Relaxed structures from a DFT study of interstitial N in LiNbO3 (R3c)

They can include metastable forms and reference structures, such as a clean host or a free molecule. Learned potentials proposed many of the starting structures, and made any amorphous part.

A periodic cell (Li16NNb16O48, charge +5), relaxed in DD-RSH-CAM:
81
Lattice="-5.1376 -8.8986 0 -10.2753 0 0 -5.1376 -2.9662 -9.2559" pbc="T T T"
Nb -7.706 -4.447 -9.104
Nb -17.98 -10.382 -8.629
Nb -12.929 -10.293 -8.552
Nb -10.315 -6.053 -8.556
Nb -15.292 -5.902 -8.556
O -6.851 -5.929 -7.756
O -9.41 -4.459 -7.758
O -6.867 -2.972 -7.756
O -9.304 -10.686 -7.677
O -17.44 -8.861 -7.667
O -11.794 -2.721 -7.669
O -14.461 -10.551 -7.604
O -12.16 -8.851 -7.574
O -14.429 -7.291 -7.572
O -9.331 -7.248 -7.597
O -11.946 -6.108 -7.572
O -14.747 -4.46 -7.595
Li -10.179 -9.009 -7.1
Li -15.548 -8.93 -7.098
Li -12.8 -4.318 -7.094
Li -7.709 -4.45 -6.477
Nb -12.844 -7.416 -6.432
Nb -7.724 -7.378 -6.231
Nb -10.241 -2.973 -6.229
Nb -5.16 -2.995 -6.227
Li -17.98 -10.378 -5.845
O -16.016 -10.344 -5.383
O -10.855 -10.346 -5.394
O -8.729 -8.705 -5.387
O -16.383 -7.687 -5.382
O -11.311 -4.224 -5.385
O -13.794 -3.202 -5.379
O -13.755 -8.736 -5.283
O -11.252 -7.545 -5.276
O -13.533 -5.97 -5.281
O -8.305 -5.893 -5.299
O -6.168 -4.25 -5.302
O -8.66 -3.219 -5.294
Li -5.298 -6 -4.638
Li -10.254 -5.756 -4.633
Li -7.569 -1.581 -4.634
Nb -15.179 -8.933 -4.113
Nb -10.355 -8.677 -4.112
Nb -12.994 -4.637 -4.11
Nb -7.703 -4.447 -3.822
O -7.046 -9.351 -3.151
N -2.567 -1.485 -3.157
O -12.278 -2.572 -3.147
O -3.792 -1.43 -3.149
O -11.774 -9.233 -3.048
O -14.935 -7.436 -3.045
O -9.666 -7.394 -3.022
O -6.718 -5.756 -2.963
O -11.821 -5.594 -3.039
O -9.332 -4.666 -2.969
O -4.182 -4.671 -3.022
O -7.074 -2.947 -2.959
O -9.273 -1.281 -3.024
Li -7.81 -7.496 -2.25
Li -12.842 -7.414 -2.305
Li -5.011 -3.017 -2.254
Li -10.279 -2.839 -2.258
Nb -5.178 -6 -1.609
Nb -10.315 -5.866 -1.608
Nb -7.632 -1.478 -1.609
O -13.424 -8.859 -0.766
O -11.312 -7.197 -0.766
O -13.811 -6.198 -0.756
O -6.167 -7.228 -0.67
O -8.664 -6.167 -0.673
O -10.887 -4.403 -0.663
O -5.744 -4.417 -0.679
O -8.722 -2.77 -0.685
O -6.079 -1.725 -0.661
O -8.379 -8.832 -0.594
O -3.577 -2.841 -0.59
O -11.165 -1.675 -0.589
Li -7.708 -4.449 -0.404
Li -10.366 -8.851 -0.104
Li -15.327 -8.838 -0.109
Li -12.84 -4.549 -0.112

A periodic cell (Li16NNb16O48, charge +4, net moment 1 μB), relaxed in DD-RSH-CAM:
81
Lattice="-5.1376 -8.8986 0 -10.2753 0 0 -5.1376 -2.9662 -9.2559" pbc="T T T"
Nb -7.709 -4.451 -9.171
Nb -17.981 -10.382 -8.616
Nb -12.911 -10.28 -8.535
Nb -10.327 -6.041 -8.539
Nb -15.296 -5.925 -8.538
O -6.854 -5.928 -7.779
O -9.408 -4.454 -7.78
O -6.864 -2.976 -7.783
O -9.319 -10.679 -7.707
O -17.428 -8.848 -7.698
O -11.792 -2.736 -7.699
O -14.466 -10.542 -7.628
O -12.189 -8.848 -7.569
O -14.413 -7.267 -7.564
O -9.335 -7.258 -7.62
O -11.932 -6.135 -7.568
O -14.739 -4.458 -7.621
Li -10.199 -8.997 -7.038
Li -15.529 -8.921 -7.039
Li -12.801 -4.338 -7.035
Li -7.707 -4.452 -6.505
Nb -12.845 -7.413 -6.305
Nb -7.731 -7.374 -6.257
Nb -10.23 -2.968 -6.256
Nb -5.163 -3.006 -6.255
Li -17.98 -10.38 -5.606
O -10.868 -10.365 -5.421
O -16.008 -10.344 -5.42
O -8.73 -8.698 -5.421
O -16.393 -7.665 -5.408
O -11.284 -4.227 -5.415
O -13.797 -3.209 -5.419
O -13.827 -8.711 -5.274
O -11.238 -7.624 -5.271
O -13.47 -5.918 -5.274
O -8.314 -5.886 -5.326
O -6.166 -4.262 -5.328
O -8.647 -3.213 -5.322
Li -5.263 -5.989 -4.637
Li -10.262 -5.79 -4.634
Li -7.592 -1.558 -4.637
Nb -15.287 -8.945 -4.057
Nb -10.292 -8.768 -4.054
Nb -12.949 -4.53 -4.051
Nb -7.704 -4.448 -3.842
O -7.013 -9.31 -3.222
O -12.26 -2.624 -3.221
O -3.847 -1.423 -3.222
O -11.767 -9.255 -3.048
O -14.96 -7.43 -3.046
O -9.656 -7.422 -3.018
O -6.698 -5.744 -2.992
O -11.804 -5.571 -3.04
O -9.33 -4.689 -2.997
O -4.163 -4.648 -3.022
O -7.094 -2.935 -2.989
N -2.569 -1.485 -3.011
O -9.307 -1.278 -3.019
Li -7.777 -7.594 -2.252
Li -12.844 -7.412 -2.263
Li -4.95 -2.942 -2.253
Li -10.39 -2.81 -2.253
Nb -5.19 -5.981 -1.606
Nb -10.291 -5.866 -1.605
Nb -7.645 -1.501 -1.606
O -13.413 -8.859 -0.787
O -11.317 -7.188 -0.787
O -13.815 -6.207 -0.78
O -6.17 -7.226 -0.681
O -8.654 -6.157 -0.668
O -10.88 -4.402 -0.673
O -5.755 -4.413 -0.672
O -8.718 -2.782 -0.675
O -6.08 -1.731 -0.673
O -8.396 -8.829 -0.609
O -3.573 -2.859 -0.606
O -11.153 -1.666 -0.604
Li -7.707 -4.448 -0.237
Li -15.32 -8.842 -0.127
Li -10.369 -8.845 -0.129
Li -12.843 -4.556 -0.128

A periodic cell (Li16NNb16O48, charge +3), relaxed in DD-RSH-CAM:
81
Lattice="-5.1376 -8.8986 0 -10.2753 0 0 -5.1376 -2.9662 -9.2559" pbc="T T T"
Li -7.803 -7.439 -9.249
Li -10.267 -2.993 -9.214
Nb -13.04 -10.095 -8.775
Nb -15.453 -6.084 -8.615
Nb -10.23 -5.908 -8.55
Nb -17.976 -10.416 -8.515
O -14.447 -10.581 -7.679
O -12.217 -8.809 -7.696
O -14.409 -7.239 -7.665
O -9.214 -7.212 -7.677
O -11.848 -6.196 -7.664
O -14.634 -4.513 -7.699
O -11.804 -2.788 -7.65
O -9.338 -10.719 -7.627
O -17.395 -8.894 -7.628
O -6.728 -6.165 -7.626
O -9.643 -4.406 -7.637
Li -10.2 -8.826 -7.158
O -6.737 -2.509 -7.143
Li -12.529 -4.57 -6.996
Li -15.431 -8.903 -6.874
Li -7.815 -4.621 -6.829
Nb -4.777 -3.351 -6.359
N -12.03 -10.622 -6.195
Nb -7.726 -7.457 -6.214
Nb -12.832 -7.401 -6.206
Nb -10.254 -2.947 -6.209
O -11.011 -10.519 -5.516
O -8.801 -8.732 -5.353
O -13.415 -5.853 -5.369
O -6.007 -4.278 -5.365
O -15.993 -10.343 -5.326
O -13.892 -8.634 -5.308
O -16.398 -7.674 -5.313
O -11.224 -7.696 -5.306
O -8.291 -5.908 -5.342
O -11.244 -4.258 -5.334
O -8.641 -3.245 -5.314
O -13.64 -3.141 -5.258
Li -10.236 -5.88 -4.798
Li -7.685 -10.309 -4.588
Li -15.391 -5.981 -4.582
Li -7.975 -1.423 -4.43
Nb -15.43 -8.871 -3.899
Nb -12.804 -4.406 -3.875
Nb -7.703 -4.448 -3.88
Nb -10.228 -8.797 -3.832
O -11.882 -9.149 -3.06
O -6.784 -9.14 -3.018
O -14.828 -7.371 -2.994
O -11.809 -5.806 -3.022
O -6.671 -5.733 -3.016
O -9.318 -4.678 -3.027
O -4.125 -4.693 -3.008
O -7.085 -2.916 -3.038
O -9.268 -1.261 -3.017
O -4.133 -1.273 -3.049
O -9.581 -7.362 -2.934
O -12.185 -2.95 -2.949
Li -7.615 -7.41 -2.493
Li -10.198 -2.917 -2.398
Li -12.925 -7.491 -2.342
Li -5.101 -2.952 -2.338
Nb -10.42 -5.915 -1.683
Nb -5.135 -5.914 -1.569
Nb -7.673 -1.495 -1.586
Nb -2.54 -1.441 -1.552
O -13.408 -8.839 -0.742
O -11.25 -7.197 -0.683
O -6.162 -7.214 -0.659
O -13.81 -6.19 -0.666
O -8.675 -5.992 -0.717
O -10.953 -4.391 -0.727
O -5.725 -4.392 -0.72
O -8.732 -2.768 -0.748
O -3.571 -2.74 -0.717
O -6.074 -1.709 -0.686
O -8.282 -8.811 -0.647
O -11.225 -1.643 -0.636
Li -15.324 -8.853 -0.334
Li -7.624 -4.259 -0.014

A periodic cell (Li16NNb16O48, charge +2, net moment 1 μB), relaxed in DD-RSH-CAM:
81
Lattice="-5.1376 -8.8986 0 -10.2753 0 0 -5.1376 -2.9662 -9.2559" pbc="T T T"
Li -7.704 -7.381 -9.253
Nb -13.049 -10.197 -8.69
Nb -18.085 -10.341 -8.591
Nb -10.284 -5.981 -8.563
Nb -15.43 -5.937 -8.546
O -14.599 -10.583 -7.786
O -9.39 -10.662 -7.696
O -11.922 -6.195 -7.693
O -6.783 -6.205 -7.695
O -9.742 -4.412 -7.736
O -11.953 -2.848 -7.658
O -17.398 -8.911 -7.643
O -12.273 -8.886 -7.64
O -14.414 -7.184 -7.647
O -9.273 -7.224 -7.636
O -14.901 -4.366 -7.642
O -7.093 -2.783 -7.175
Li -7.893 -4.684 -7.048
Li -12.945 -4.577 -7.043
Li -15.418 -8.87 -6.928
Li -10.302 -8.939 -6.927
Nb -10.541 -2.978 -6.404
Nb -12.804 -7.402 -6.216
Nb -7.68 -7.438 -6.22
Nb -5.039 -3.01 -6.131
N -7.737 -2.366 -6.079
O -8.566 -3.314 -5.639
O -15.98 -10.38 -5.381
O -13.414 -5.858 -5.358
O -8.262 -5.885 -5.362
O -10.671 -10.323 -5.315
O -8.659 -8.686 -5.288
O -13.862 -8.63 -5.315
O -16.336 -7.665 -5.35
O -11.203 -7.66 -5.334
O -11.212 -4.273 -5.327
O -13.687 -3.199 -5.31
O -6.023 -4.271 -5.207
Li -15.331 -5.992 -4.659
Li -10.212 -5.934 -4.698
Li -17.935 -10.355 -4.566
Li -12.7 -10.093 -4.529
Nb -15.391 -8.911 -3.916
Nb -10.204 -8.897 -3.887
Nb -12.857 -4.454 -3.885
Nb -7.65 -4.53 -3.874
O -6.743 -9.171 -3.051
O -11.859 -9.137 -3.052
O -9.313 -4.672 -3.089
O -7.116 -2.947 -3.066
O -9.23 -1.296 -3.061
O -14.82 -7.39 -2.998
O -9.612 -7.366 -3.003
O -11.822 -5.788 -3.02
O -6.711 -5.807 -2.953
O -4.16 -4.712 -2.999
O -12.212 -2.96 -2.999
O -4.091 -1.288 -2.977
Li -12.859 -7.495 -2.38
Li -7.711 -7.508 -2.421
Li -10.236 -2.967 -2.377
Li -5.134 -2.969 -2.323
Nb -10.388 -5.926 -1.67
Nb -5.177 -5.992 -1.563
Nb -7.697 -1.506 -1.619
Nb -2.546 -1.501 -1.576
O -13.427 -8.854 -0.759
O -6.079 -1.759 -0.763
O -8.269 -8.85 -0.69
O -11.278 -7.21 -0.712
O -13.792 -6.172 -0.685
O -8.648 -6.091 -0.717
O -10.878 -4.409 -0.737
O -5.755 -4.444 -0.727
O -8.724 -2.752 -0.705
O -3.561 -2.782 -0.699
O -11.202 -1.695 -0.699
O -6.129 -7.263 -0.613
Li -10.176 -0.054 -0.12
Li -5.119 -0.068 -0.131
Li -7.715 -4.337 -0.012

A periodic cell (Li16NNb16O48, charge +1), relaxed in DD-RSH-CAM:
81
Lattice="-5.1376 -8.8986 0 -10.2753 0 0 -5.1376 -2.9662 -9.2559" pbc="T T T"
Li -10.278 -2.976 -9.245
Nb -17.938 -10.392 -8.565
Nb -15.406 -6.052 -8.574
Nb -12.827 -10.538 -8.465
Nb -10.296 -5.923 -8.54
O -6.654 -2.995 -7.8
O -9.305 -10.708 -7.75
O -14.509 -10.613 -7.676
O -14.352 -7.287 -7.694
O -9.241 -7.208 -7.693
O -11.831 -2.8 -7.67
O -17.404 -8.889 -7.62
O -11.885 -8.905 -7.61
O -11.902 -6.207 -7.633
O -6.718 -6.199 -7.625
O -14.718 -4.495 -7.631
O -9.688 -4.423 -7.64
Li -9.933 -8.965 -7.09
Li -12.742 -4.531 -6.959
Li -15.437 -8.915 -6.895
Li -7.753 -4.499 -6.95
N -12.218 -9.71 -6.513
Nb -5.063 -3.169 -6.4
Nb -12.824 -7.442 -6.165
Nb -7.743 -7.389 -6.211
Nb -10.318 -2.942 -6.211
O -11.095 -10.211 -5.87
O -8.814 -8.716 -5.387
O -8.363 -5.865 -5.36
O -6.175 -4.222 -5.365
O -16.065 -10.331 -5.337
O -14.086 -8.52 -5.255
O -13.442 -5.903 -5.334
O -11.341 -4.235 -5.34
O -8.706 -3.182 -5.32
O -13.874 -3.144 -5.315
O -16.484 -7.614 -5.249
O -11.24 -7.548 -5.233
Li -10.304 -5.832 -4.656
Li -7.753 -10.368 -4.637
Li -13.082 -10.311 -4.599
Li -5.143 -5.944 -4.576
Nb -15.464 -8.864 -3.867
Nb -10.247 -8.81 -3.889
Nb -12.851 -4.468 -3.878
Nb -7.717 -4.436 -3.908
O -11.908 -9.165 -3.115
O -4.187 -1.291 -3.085
O -6.842 -9.126 -2.995
O -11.842 -5.725 -2.999
O -6.721 -5.716 -3.024
O -9.343 -4.7 -3.011
O -4.21 -4.697 -3.026
O -12.258 -2.928 -3.011
O -7.106 -2.922 -3.041
O -9.299 -1.284 -3.038
O -14.862 -7.375 -2.947
O -9.621 -7.391 -2.945
Li -10.281 -2.947 -2.366
Li -12.863 -7.414 -2.33
Li -7.655 -7.412 -2.25
Li -5.136 -2.965 -2.35
Nb -10.219 -5.935 -1.557
Nb -5.161 -5.922 -1.559
Nb -7.704 -1.479 -1.621
Nb -2.563 -1.496 -1.596
O -13.441 -8.845 -0.782
O -11.283 -7.224 -0.726
O -6.184 -7.21 -0.691
O -13.816 -6.141 -0.684
O -10.9 -4.416 -0.68
O -5.797 -4.4 -0.702
O -8.735 -2.763 -0.732
O -3.621 -2.765 -0.734
O -11.246 -1.747 -0.707
O -6.108 -1.706 -0.704
O -8.324 -8.876 -0.65
O -8.657 -6.143 -0.632
Li -15.397 -8.874 -0.139
Li -7.714 -4.375 -0.095
Li -2.64 -4.447 -0.009

A periodic cell (Li16NNb16O48, net moment 1 μB), relaxed in DD-RSH-CAM:
81
Lattice="-5.1376 -8.8986 0 -10.2753 0 0 -5.1376 -2.9662 -9.2559" pbc="T T T"
Li -15.459 -11.79 -9.231
Nb -18.003 -10.33 -8.55
Nb -12.828 -10.339 -8.538
Nb -15.415 -5.907 -8.524
Nb -10.292 -5.917 -8.523
O -9.339 -10.59 -7.65
O -17.386 -8.829 -7.65
O -14.44 -7.214 -7.657
O -11.94 -6.161 -7.685
O -6.769 -6.146 -7.652
O -9.661 -4.387 -7.67
O -11.84 -2.735 -7.709
O -6.699 -2.732 -7.651
O -14.459 -10.6 -7.643
O -12.23 -8.822 -7.632
O -9.297 -7.205 -7.635
O -14.796 -4.397 -7.644
Li -12.802 -4.424 -7.088
Li -15.433 -8.922 -6.949
Li -10.269 -8.878 -6.935
Li -7.71 -4.428 -6.943
Nb -10.289 -2.963 -6.256
Nb -12.865 -7.442 -6.244
Nb -7.711 -7.39 -6.224
Nb -5.132 -2.937 -6.208
O -11.329 -4.368 -5.559
O -16.063 -10.337 -5.399
O -13.547 -5.917 -5.357
O -8.324 -5.869 -5.36
O -6.164 -4.228 -5.351
O -10.893 -10.321 -5.331
O -13.883 -8.71 -5.349
O -8.753 -8.672 -5.336
O -16.398 -7.648 -5.309
O -11.267 -7.613 -5.329
O -8.696 -3.195 -5.328
O -13.792 -3.149 -5.321
Li -7.744 -10.283 -4.723
Li -10.237 -5.935 -4.695
Li -12.861 -10.369 -4.639
Li -5.176 -5.924 -4.613
Nb -12.798 -4.57 -4.063
Nb -15.433 -8.936 -3.902
Nb -10.286 -8.865 -3.888
Nb -7.7 -4.427 -3.913
O -11.502 -3.147 -3.433
O -11.856 -5.777 -3.061
O -4.26 -4.814 -3.077
O -6.799 -9.228 -3.021
O -11.929 -9.1 -3.024
O -14.85 -7.459 -2.992
O -9.669 -7.349 -3.018
O -6.734 -5.747 -3.042
O -9.312 -4.701 -3.027
O -7.094 -2.921 -3.019
O -9.253 -1.298 -3.037
O -4.191 -1.227 -2.961
N -12.602 -3.008 -2.794
Li -5.079 -3.007 -2.394
Li -12.872 -7.409 -2.316
Li -7.686 -7.371 -2.326
Li -10.012 -2.987 -2.232
Nb -10.27 -5.893 -1.585
Nb -5.125 -5.861 -1.649
Nb -7.689 -1.427 -1.593
Nb -2.627 -1.352 -1.463
O -10.904 -4.349 -0.753
O -13.478 -8.826 -0.721
O -8.428 -8.712 -0.689
O -11.305 -7.171 -0.717
O -6.202 -7.177 -0.73
O -13.808 -6.14 -0.713
O -8.685 -6.071 -0.668
O -5.746 -4.366 -0.73
O -8.742 -2.729 -0.725
O -6.117 -1.665 -0.676
O -11.274 -1.631 -0.653
O -3.617 -2.698 -0.639
Li -2.575 -4.393 -0.052
Li -5.145 -8.817 -0.024
Li -7.697 -4.38 -0.036

A periodic cell (Li16NNb16O48, charge -1), relaxed in DD-RSH-CAM:
81
Lattice="-5.1376 -8.8986 0 -10.2753 0 0 -5.1376 -2.9662 -9.2559" pbc="T T T"
Li -7.708 -7.396 -9.248
Nb -12.889 -10.373 -8.602
Nb -15.446 -5.886 -8.56
Nb -17.994 -10.371 -8.535
Nb -10.295 -5.923 -8.536
O -14.487 -10.619 -7.684
O -12.271 -8.849 -7.691
O -14.401 -7.174 -7.652
O -11.908 -6.12 -7.667
O -14.821 -4.394 -7.675
O -9.669 -4.397 -7.659
O -6.716 -2.754 -7.667
O -9.343 -10.576 -7.649
O -17.386 -8.867 -7.625
O -9.284 -7.204 -7.648
O -6.782 -6.173 -7.645
O -11.887 -2.745 -7.596
Li -15.403 -8.878 -6.962
Li -10.33 -8.868 -6.964
Li -7.713 -4.447 -6.992
Li -12.919 -4.419 -6.934
Nb -5.214 -2.945 -6.257
Nb -12.87 -7.394 -6.239
Nb -7.725 -7.396 -6.207
Nb -10.255 -2.952 -6.229
O -13.858 -3.251 -5.468
O -15.983 -10.292 -5.385
O -11.233 -7.626 -5.392
O -6.182 -4.267 -5.359
O -10.91 -10.336 -5.324
O -13.858 -8.667 -5.349
O -8.721 -8.72 -5.341
O -16.382 -7.618 -5.32
O -13.436 -5.862 -5.324
O -8.347 -5.892 -5.332
O -11.273 -4.204 -5.309
O -8.651 -3.173 -5.332
Li -17.956 -10.438 -5.193
Li -12.873 -10.328 -4.624
Li -15.386 -5.91 -4.634
Li -10.316 -5.931 -4.598
Nb -15.443 -8.861 -3.887
Nb -10.301 -8.873 -3.903
Nb -12.866 -4.394 -3.913
Nb -7.686 -4.438 -3.9
N -12.648 -2.507 -3.437
O -11.976 -9.086 -3.05
O -9.663 -7.349 -3.068
O -14.765 -7.338 -3.039
O -11.806 -5.799 -3.016
O -6.678 -5.725 -3.021
O -9.289 -4.68 -3.011
O -4.184 -4.672 -3.014
O -7.092 -2.917 -3.021
O -9.276 -1.27 -3.035
O -6.701 -8.99 -2.932
O -4.333 -1.162 -2.847
O -11.774 -3.253 -2.621
Li -12.853 -7.376 -2.404
Li -7.761 -7.405 -2.292
Li -9.96 -2.976 -2.311
Li -5.15 -2.954 -2.301
Nb -2.565 -1.552 -1.652
Nb -10.352 -5.943 -1.621
Nb -5.128 -5.923 -1.587
Nb -7.702 -1.424 -1.603
O -8.656 -6.197 -0.754
O -8.73 -2.748 -0.755
O -8.291 -8.861 -0.728
O -13.489 -8.846 -0.696
O -11.292 -7.261 -0.699
O -6.113 -7.199 -0.699
O -13.781 -6.131 -0.701
O -5.75 -4.389 -0.721
O -3.598 -2.777 -0.718
O -6.107 -1.682 -0.697
O -10.863 -4.482 -0.624
O -11.23 -1.682 -0.625
Li -10.209 -8.905 -0.088
Li -7.757 -4.464 -0.03
Li -0.053 -0.009 -0.017

A periodic cell (Li16NNb16O48, charge -2, net moment 1 μB), relaxed in DD-RSH-CAM:
81
Lattice="-5.1376 -8.8986 0 -10.2753 0 0 -5.1376 -2.9662 -9.2559" pbc="T T T"
Li -15.425 -11.791 -9.236
Nb -12.792 -10.353 -8.639
Nb -15.436 -5.921 -8.558
Nb -10.303 -5.922 -8.552
Nb -18.046 -10.351 -8.542
O -14.472 -10.621 -7.734
O -12.249 -8.829 -7.69
O -14.439 -7.227 -7.668
O -9.295 -7.223 -7.677
O -6.784 -6.168 -7.681
O -11.921 -6.139 -7.655
O -9.667 -4.424 -7.667
O -11.827 -2.794 -7.685
O -6.685 -2.745 -7.7
O -17.382 -8.865 -7.649
O -14.822 -4.462 -7.634
O -9.314 -10.698 -7.494
Li -15.4 -8.948 -7.017
Li -10.288 -8.914 -7.021
Li -7.71 -4.387 -6.967
Li -12.826 -4.402 -6.863
Nb -12.857 -7.416 -6.253
Nb -10.312 -2.944 -6.275
Nb -7.738 -7.406 -6.249
Nb -5.147 -2.962 -6.207
O -16.03 -10.298 -5.374
O -13.866 -8.701 -5.367
O -8.737 -8.713 -5.371
O -11.237 -7.674 -5.379
O -8.382 -5.917 -5.363
O -6.243 -4.303 -5.433
O -11.313 -4.193 -5.383
O -8.68 -3.188 -5.372
O -10.937 -10.382 -5.309
O -16.389 -7.605 -5.348
O -13.453 -5.913 -5.334
O -13.814 -3.248 -5.331
Li -15.436 -5.921 -4.836
Li -10.367 -5.843 -4.679
Li -12.83 -1.563 -4.647
Li -7.742 -1.506 -4.648
Nb -15.434 -8.876 -3.937
Nb -10.283 -8.878 -3.922
Nb -7.724 -4.448 -3.945
Nb -12.976 -4.49 -3.795
N -4.625 -4.49 -3.333
O -11.673 -5.826 -3.235
O -6.765 -9.103 -3.055
O -9.349 -4.643 -3.062
O -12.266 -2.884 -3.081
O -7.154 -2.915 -3.065
O -11.91 -9.113 -3.027
O -14.785 -7.375 -3.036
O -9.632 -7.422 -3.022
O -6.798 -5.761 -3.022
O -9.298 -1.275 -3.047
O -4.151 -1.281 -3.046
Li -12.785 -7.384 -2.392
Li -10.319 -2.963 -2.4
Li -5.255 -2.852 -2.351
Li -7.681 -7.386 -2.268
O -13.529 -4.976 -1.961
Nb -5.063 -5.771 -1.767
Nb -10.349 -5.897 -1.671
Nb -7.75 -1.487 -1.603
Nb -2.593 -1.475 -1.625
O -8.356 -8.855 -0.767
O -11.42 -7.165 -0.774
O -6.297 -7.174 -0.775
O -10.928 -4.388 -0.774
O -13.501 -8.947 -0.67
O -8.758 -6.137 -0.74
O -5.764 -4.379 -0.723
O -8.739 -2.808 -0.736
O -3.608 -2.688 -0.684
O -11.243 -1.697 -0.734
O -6.114 -1.714 -0.74
O -14.118 -6.474 -0.398
Li -12.915 -4.445 -0.203
Li -5.189 -8.741 -0.082
Li -7.727 -4.484 -0.071

A periodic cell (Li16NNb16O48, charge -3), relaxed in DD-RSH-CAM:
81
Lattice="-5.1376 -8.8986 0 -10.2753 0 0 -5.1376 -2.9662 -9.2559" pbc="T T T"
Li -15.425 -11.751 -9.234
Nb -17.882 -10.308 -8.655
Nb -12.823 -10.333 -8.644
Nb -15.441 -5.924 -8.572
Nb -10.301 -5.901 -8.533
O -14.477 -10.617 -7.714
O -12.254 -8.809 -7.68
O -6.77 -6.164 -7.659
O -14.808 -4.461 -7.665
O -9.654 -4.414 -7.658
O -11.84 -2.775 -7.676
O -6.702 -2.727 -7.725
O -17.36 -8.849 -7.627
O -14.447 -7.207 -7.636
O -9.295 -7.197 -7.623
O -11.916 -6.123 -7.634
O -9.321 -10.683 -7.54
Li -10.253 -8.876 -7.081
Li -15.406 -8.953 -6.962
Li -7.691 -4.341 -6.96
Li -12.761 -4.354 -6.819
Nb -5.105 -2.85 -6.326
Nb -12.837 -7.419 -6.244
Nb -7.729 -7.403 -6.221
Nb -10.245 -2.952 -6.225
O -6.262 -4.305 -5.663
O -11.236 -7.661 -5.367
O -11.293 -4.181 -5.393
O -8.643 -3.193 -5.35
O -10.955 -10.366 -5.319
O -16.01 -10.295 -5.347
O -13.854 -8.689 -5.345
O -8.73 -8.707 -5.349
O -16.349 -7.606 -5.339
Li -15.339 -5.868 -5.266
O -13.46 -5.906 -5.325
O -8.244 -5.914 -5.267
O -13.877 -3.255 -5.292
Li -10.345 -5.682 -4.593
Li -12.767 -1.625 -4.63
Li -7.775 -1.569 -4.6
Nb -7.181 -4.54 -3.971
Nb -15.425 -8.86 -3.917
Nb -10.31 -8.893 -3.911
Nb -13.23 -4.523 -3.733
N -5.053 -4.717 -3.522
O -11.789 -5.764 -3.191
O -6.77 -9.129 -3.053
O -12.387 -2.9 -3.092
O -7.122 -2.933 -3.052
O -9.298 -1.311 -3.055
O -11.938 -9.137 -3.032
O -14.752 -7.44 -2.956
O -9.698 -7.426 -3.006
O -9.316 -4.688 -3.019
O -4.201 -1.289 -3.02
O -6.964 -5.945 -2.795
Li -10.295 -2.989 -2.625
Li -12.75 -7.375 -2.334
Li -5.278 -2.911 -2.291
Li -7.775 -7.504 -2.229
O -13.649 -4.839 -1.945
Nb -5.143 -5.787 -1.766
Nb -10.237 -5.741 -1.805
Nb -7.764 -1.505 -1.596
Nb -2.587 -1.494 -1.623
O -8.362 -8.85 -0.781
O -11.419 -7.192 -0.77
O -10.955 -4.375 -0.76
O -13.506 -8.976 -0.672
O -6.273 -7.192 -0.719
O -8.781 -6.142 -0.69
O -5.778 -4.366 -0.695
O -8.725 -2.837 -0.726
O -11.249 -1.691 -0.735
O -6.117 -1.72 -0.729
O -3.604 -2.674 -0.643
O -14.065 -6.461 -0.423
Li -12.919 -4.484 -0.254
Li -5.151 -8.663 -0.066
Li -7.723 -4.474 -0.066

A periodic cell (Li16NNb16O48, charge +4, atomic moments summing to 0.8 μB), relaxed in r2SCAN:
81
Lattice="-5.1376 -8.8986 0 -10.2753 0 0 -5.1376 -2.9662 -9.2559" pbc="T T T"
Nb -7.708 -4.442 -9.247
Nb -17.978 -10.382 -8.615
Nb -12.884 -10.265 -8.55
Nb -15.285 -5.956 -8.551
Nb -10.366 -6.029 -8.55
O -6.885 -5.923 -7.78
O -9.389 -4.433 -7.779
O -6.85 -3.003 -7.777
O -9.374 -10.631 -7.713
O -17.358 -8.822 -7.705
O -11.806 -2.808 -7.705
O -14.5 -10.519 -7.644
O -12.098 -8.819 -7.594
O -14.435 -7.361 -7.585
O -9.34 -7.3 -7.633
O -12.005 -6.069 -7.59
O -14.701 -4.438 -7.635
Li -10.194 -8.979 -6.997
Li -15.517 -8.937 -6.997
Li -12.821 -4.341 -6.992
Li -7.708 -4.452 -6.546
Nb -12.844 -7.412 -6.287
Nb -7.714 -7.358 -6.275
Nb -10.226 -2.993 -6.277
Nb -5.184 -2.997 -6.272
Li -17.979 -10.382 -5.536
O -16.06 -10.338 -5.412
O -10.916 -10.328 -5.397
O -8.708 -8.748 -5.414
O -16.34 -7.643 -5.382
O -11.291 -4.284 -5.387
O -13.766 -3.164 -5.409
O -13.776 -8.802 -5.283
O -11.184 -7.538 -5.277
O -13.574 -5.914 -5.282
O -8.385 -5.862 -5.335
O -6.152 -4.335 -5.337
O -8.592 -3.164 -5.33
Li -5.26 -5.996 -4.605
Li -10.269 -5.793 -4.603
Li -7.59 -1.555 -4.604
Nb -15.289 -8.965 -4.046
Nb -10.269 -8.758 -4.041
Nb -12.966 -4.519 -4.041
Nb -7.703 -4.447 -3.844
O -7.019 -9.273 -3.18
O -12.224 -2.636 -3.179
O -3.875 -1.447 -3.179
O -11.835 -9.169 -3.052
O -14.849 -7.413 -3.051
O -9.575 -7.374 -3.013
O -6.736 -5.846 -3.013
O -11.845 -5.674 -3.042
O -9.401 -4.606 -3.018
O -4.244 -4.603 -3.015
O -6.986 -2.915 -3.008
O -9.306 -1.369 -3.012
N -2.568 -1.486 -2.944
Li -12.845 -7.414 -2.264
Li -7.751 -7.576 -2.244
Li -4.98 -2.929 -2.242
Li -10.386 -2.845 -2.245
Nb -5.182 -5.983 -1.618
Nb -10.295 -5.874 -1.616
Nb -7.65 -1.491 -1.615
O -13.491 -8.838 -0.792
O -11.295 -7.264 -0.793
O -13.761 -6.149 -0.782
O -8.437 -8.802 -0.683
O -6.151 -7.311 -0.7
O -8.604 -6.097 -0.684
O -10.963 -4.376 -0.691
O -5.83 -4.401 -0.692
O -8.689 -2.855 -0.694
O -3.575 -2.904 -0.674
O -6.017 -1.671 -0.69
O -11.111 -1.645 -0.676
Li -7.705 -4.449 -0.187
Li -15.329 -8.86 -0.096
Li -10.351 -8.845 -0.099
Li -12.854 -4.54 -0.097
